Triclinic RbAlBr5Cl from first principles

RbAlBr5Cl was derived from RbGaBr6 (P1) by replacing Ga by Al, then replacing 16.7% of the Br by Cl in an ordered pattern.

Structure relaxed by r2SCAN in our DFT code. Also run on that structure: the hybrid HSE06 (our DFT code). Relaxed separately: PBEsol (our DFT code).

Computing times, on virtual CPUs of a shared AMD EPYC server
Method | k-points | One run
r2SCAN (our DFT code) | 6×4×4 | 2 min on 1 CPU
PBEsol (our DFT code) | 6×4×4 | 68 s on 1 CPU
r2SCAN+D3(BJ)-ATM (our DFT code) | 6×4×4 | 85 s on 1 CPU
HSE06 (our DFT code) | 4×2×2 | 71 s on 1 CPU
DD-r2SCANH (our DFT code) | 4×2×2 | 2.5 min on 1 CPU
One run is the wall time to compute the 8-atom cell from scratch, at fixed geometry with those k-points, plus any analysis of its bands, orbitals and charges, which differs between methods. One run of DD-r2SCANH (our DFT code) leaves out the run for its permittivity.

The formation energy's elemental references include the Br2 molecule.

The crystal is triclinic (P1). Its primitive cell in POSCAR format:
RbAlBr5Cl
1.0
5.7932 1.7382 1.325
2.532 7.7141 0.5103
4.2568 1.1141 8.5588
Al Cl Br Rb
1 1 5 1
Direct
0.0754 0.1524 0.4572
0.4334 0.1437 0.4506
0.2463 0.5253 0.122
0.348 0.9442 0.2139
0.7029 0.5559 0.8549
0.7614 0.054 0.7296
0.7278 0.4803 0.4328
0.01 0.0514 0.9791

Band gap (eV): r2SCAN gives 2.47, HSE06 gives 3.40, PBEsol gives 2.25
Formation energy (eV/atom): r2SCAN gives −1.391, PBEsol gives −1.251
Volume per atom (Å³): r2SCAN gives 38.19, PBEsol gives 37.20
Bulk modulus (GPa): PBEsol gives 5

In r2SCAN the gap is nearly direct; the valence edge is mainly Br p; the conduction edge is mainly Br p. The hybrid DD-r2SCANH in our DFT code disagrees on the band gap, giving 5.16 eV. VdW-DF3-opt1 in the program Quantum ESPRESSO disagrees on the volume per atom, giving 34.42 Å³.

At 0 K, r2SCAN finds a vibration that is very soft or unstable. Its r2SCAN energy of mixing from RbAlBr6 and RbAlCl6 in the P1 structure is −23 meV/atom.